Relaxed structures: Sn2ZrPtS4Se4

One point defect at a time was put into a sheet of Sn2ZrPtS4Se4: Sn vacancy; Sn-on-Se antisite (next to 1 Pt and 2 Sn); Sn-on-Se antisite (next to 2 Sn and 1 Zr). The perfect cell has 36 atoms. Its lattice was held, and the atoms relaxed.

A sheet of Sn2ZrPtS4Se4, relaxed in r2SCAN:
36
Lattice="-6.4586 11.0912 0 -6.4586 -11.0912 0 0 0 16.17" pbc="T T F"
Se -4.337 -3.697 6.438
Se -10.796 0 6.438
Se -4.337 3.697 6.438
Se -4.435 -7.394 6.579
Se -4.435 0 6.579
Se -4.435 7.394 6.579
S -7.495 -9.117 6.724
S -7.495 -5.671 6.724
S -7.495 -1.723 6.724
S -7.495 1.723 6.724
S -7.495 5.671 6.724
S -7.495 9.117 6.724
Pt -6.459 -7.394 8.085
Sn -3.229 -5.546 8.085
Zr -6.459 -3.697 8.085
Sn -9.688 -1.849 8.085
Sn -3.229 -1.849 8.085
Pt -6.459 0 8.085
Zr 0 0 8.085
Sn -9.688 1.849 8.085
Sn -3.229 1.849 8.085
Zr -6.459 3.697 8.085
Sn -3.229 5.546 8.085
Pt -6.459 7.394 8.085
S -5.423 -9.117 9.447
S -5.423 -5.671 9.447
S -5.423 -1.723 9.447
S -5.423 1.723 9.447
S -5.423 5.671 9.447
S -5.423 9.117 9.447
Se -8.482 -7.394 9.591
Se -8.482 0 9.591
Se -8.482 7.394 9.591
Se -8.58 -3.697 9.732
Se -2.121 0 9.732
Se -8.58 3.697 9.732

A neutral Sn vacancy in a sheet of Sn2ZrPtS4Se4, 36-atom cell, relaxed in r2SCAN:
35
Lattice="-6.4586 11.0912 0 -6.4586 -11.0912 0 0 0 16.17" pbc="T T F"
Se -4.383 -3.72 6.333
Se -10.699 1.139 6.433
Se -4.65 -7.646 6.467
Se -4.38 -0.058 6.543
S -7.236 1.635 6.509
Se -4.381 3.686 6.465
Se -4.396 7.531 6.637
S -7.618 -9.062 6.662
S -7.556 -5.628 6.749
S -7.545 -1.655 6.807
S -7.425 9.183 6.767
S -7.429 5.532 6.853
Sn -3.311 -5.526 7.831
Zr -6.325 -10.712 8.112
Pt -6.549 -7.412 8.08
Zr -6.459 -3.697 8.085
Sn -3.11 -1.794 8.101
Pt -6.368 0.018 8.091
Sn -3.229 1.849 8.085
Zr -6.592 3.318 8.058
Sn -3.349 5.491 8.069
Pt -6.459 7.394 8.085
Sn -9.606 -1.868 8.339
S -5.488 9.256 9.317
S -5.372 -5.74 9.363
S -5.362 -1.766 9.421
S -5.492 5.606 9.403
S -5.299 1.668 9.508
Se -8.521 7.257 9.533
Se -8.537 -7.336 9.627
S -5.681 -9.029 9.661
Se -2.077 0.011 9.705
Se -8.267 0.252 9.703
Se -8.677 2.559 9.737
Se -8.535 -3.674 9.837

A neutral Sn vacancy in a sheet of Sn2ZrPtS4Se4, 36-atom cell, relaxed in PBEsol:
35
Lattice="-6.4222 10.9396 0 -6.4222 -10.9396 0 0 0 16.17" pbc="T T F"
Se -4.36 -3.656 6.347
Se -4.613 -7.557 6.47
Se -10.583 1.083 6.466
S -7.204 1.616 6.507
Se -4.388 3.623 6.454
S -7.572 -8.931 6.62
Se -4.382 -0.057 6.553
Se -4.393 7.446 6.625
S -7.489 -5.562 6.728
S -7.497 -1.619 6.806
S -7.375 9.079 6.787
S -7.357 5.441 6.865
Sn -3.278 -5.481 7.841
Sn -3.318 5.421 8.044
Zr -6.294 -10.55 8.071
Pt -6.499 -7.327 8.066
Zr -6.422 -3.647 8.085
Sn -3.105 -1.775 8.126
Pt -6.345 0.034 8.104
Sn -3.211 1.823 8.085
Zr -6.55 3.257 8.099
Pt -6.422 7.293 8.085
Sn -9.567 -1.812 8.329
S -5.488 9.146 9.306
S -5.348 -5.674 9.364
S -5.356 -1.731 9.442
S -5.469 5.508 9.383
S -5.272 1.638 9.55
Se -8.452 7.14 9.545
Se -8.462 -7.236 9.617
S -5.641 -8.909 9.663
Se -2.034 0.024 9.716
Se -8.232 0.264 9.7
Se -8.684 2.564 9.704
Se -8.485 -3.637 9.823

A neutral Sn-on-Se antisite (next to 1 Pt and 2 Sn) in a sheet of Sn2ZrPtS4Se4, 36-atom cell, relaxed in r2SCAN:
36
Lattice="-6.4586 11.0912 0 -6.4586 -11.0912 0 0 0 16.17" pbc="T T F"
Se -4.443 3.697 6.08
Se -10.6 3.697 6.365
Se -4.506 -3.781 6.458
Se -10.965 0.084 6.458
Se -4.399 0.004 6.59
S -7.517 1.544 6.599
S -7.517 5.85 6.599
Se -4.399 7.39 6.59
S -7.47 -9.034 6.847
S -7.47 -5.755 6.847
S -7.487 -1.898 6.881
S -7.487 9.292 6.881
Zr -6.568 3.697 7.645
Sn -3.341 -2.004 7.929
Sn -9.799 -1.693 7.929
Sn -9.659 1.888 7.982
Sn -3.328 2.036 7.978
Sn -3.328 5.358 7.978
Sn -9.659 5.506 7.982
Pt -6.458 -0.046 8.062
Pt -6.458 7.44 8.062
Pt -6.363 -7.394 8.188
Zr -6.573 -3.871 8.411
Zr -0.114 0.174 8.411
S -5.528 1.853 9.256
S -5.528 5.542 9.256
S -5.235 -5.717 9.543
S -5.386 -1.712 9.457
Se -8.481 -0.035 9.55
S -11.693 2.02 9.543
Se -8.481 7.429 9.55
S -5.386 9.106 9.457
Se -8.472 3.697 9.567
Se -8.581 -4.249 9.978
Se -2.123 0.552 9.978
Sn -8.163 -7.394 10.172

A neutral Sn-on-Se antisite (next to 1 Pt and 2 Sn) in a sheet of Sn2ZrPtS4Se4, 36-atom cell, relaxed in PBEsol:
36
Lattice="-6.4222 10.9396 0 -6.4222 -10.9396 0 0 0 16.17" pbc="T T F"
Se -4.447 3.647 5.993
Se -10.588 3.647 6.408
Se -4.508 -3.73 6.486
Se -10.93 0.083 6.486
Se -4.395 0.005 6.576
S -7.499 1.494 6.577
S -7.499 5.8 6.577
Se -4.395 7.288 6.576
S -7.413 -8.899 6.821
S -7.413 -5.687 6.821
S -7.421 -1.901 6.913
S -7.421 9.194 6.913
Zr -6.534 3.647 7.538
Sn -3.308 -1.953 7.965
Sn -9.731 -1.693 7.965
Sn -9.59 1.854 8.015
Sn -3.315 2.028 7.952
Sn -3.315 5.265 7.952
Sn -9.59 5.439 8.015
Pt -6.418 -0.046 8.057
Pt -6.418 7.339 8.057
Pt -6.302 -7.293 8.175
Zr -6.527 -10.7 8.428
Zr -6.527 -3.886 8.428
S -5.517 1.87 9.214
S -5.517 5.423 9.214
S -5.376 -1.687 9.458
S -5.376 8.98 9.458
S -5.199 -5.673 9.601
Se -8.4 -0.036 9.574
S -11.621 2.026 9.601
Se -8.361 3.647 9.558
Se -8.4 7.329 9.574
Se -8.554 -4.214 9.972
Se -2.132 0.567 9.972
Sn -8.087 -7.293 10.169

A neutral Sn-on-Se antisite (next to 2 Sn and 1 Zr) in a sheet of Sn2ZrPtS4Se4, 36-atom cell, relaxed in r2SCAN:
36
Lattice="-6.4586 11.0912 0 -6.4586 -11.0912 0 0 0 16.17" pbc="T T F"
Se -4.157 3.697 6.255
Se -4.492 -7.394 6.496
Se -4.405 -3.667 6.507
Se -10.863 -0.03 6.507
S -7.578 1.599 6.494
S -7.578 5.795 6.494
Se -4.463 0.031 6.587
Se -4.463 7.363 6.587
S -7.425 -9.168 6.805
S -7.425 -5.62 6.805
S -7.469 -1.82 6.833
S -7.469 9.214 6.833
Zr -6.449 3.697 7.347
Sn -3.24 -5.539 7.938
Sn -9.698 1.842 7.938
Pt -6.537 0.035 8.05
Pt -6.537 7.359 8.05
Sn -9.63 -5.564 8.109
Sn -9.731 -1.871 8.094
Sn -3.272 -1.826 8.094
Sn -3.172 1.867 8.109
Pt -6.419 -7.394 8.151
Zr -6.488 -11.031 8.33
Zr -6.488 -3.758 8.33
S -5.746 2.02 9.255
S -5.746 5.374 9.255
S -5.298 -9.055 9.51
S -5.298 -5.733 9.51
S -5.493 -1.63 9.466
S -5.493 9.025 9.466
Se -8.531 0.093 9.587
Se -8.53 7.301 9.587
Se -8.426 -7.394 9.698
Se -8.676 -3.7 9.842
Se -2.217 0.003 9.842
Sn -7.607 3.697 10.301

A neutral Sn-on-Se antisite (next to 2 Sn and 1 Zr) in a sheet of Sn2ZrPtS4Se4, 36-atom cell, relaxed in PBEsol:
36
Lattice="-6.4222 10.9396 0 -6.4222 -10.9396 0 0 0 16.17" pbc="T T F"
Se -4.113 3.647 6.209
Se -4.51 -7.293 6.483
Se -4.423 -3.646 6.528
Se -10.845 -0.001 6.528
S -7.523 1.552 6.463
S -7.523 5.741 6.463
Se -4.46 0.022 6.57
Se -4.46 7.272 6.57
S -7.374 -9.036 6.814
S -7.374 -5.55 6.814
S -7.393 -1.832 6.863
S -7.393 9.125 6.863
Zr -6.392 3.647 7.281
Sn -9.613 1.851 7.934
Sn -9.613 5.442 7.934
Pt -6.494 0.031 8.043
Pt -6.494 7.262 8.043
Sn -9.595 -5.48 8.11
Sn -9.669 -1.825 8.075
Sn -3.247 -1.822 8.075
Sn -3.173 1.833 8.11
Pt -6.385 -7.293 8.178
Zr -6.444 -10.805 8.413
Zr -6.444 -3.782 8.413
S -5.739 2.02 9.215
S -5.739 5.273 9.215
S -5.473 -1.616 9.453
S -5.473 8.909 9.453
S -5.228 -8.893 9.56
S -5.228 -5.693 9.56
Se -8.443 0.111 9.594
Se -8.443 7.182 9.594
Se -8.378 -7.293 9.705
Se -8.637 -3.643 9.864
Se -2.215 -0.004 9.864
Sn -7.673 3.647 10.204
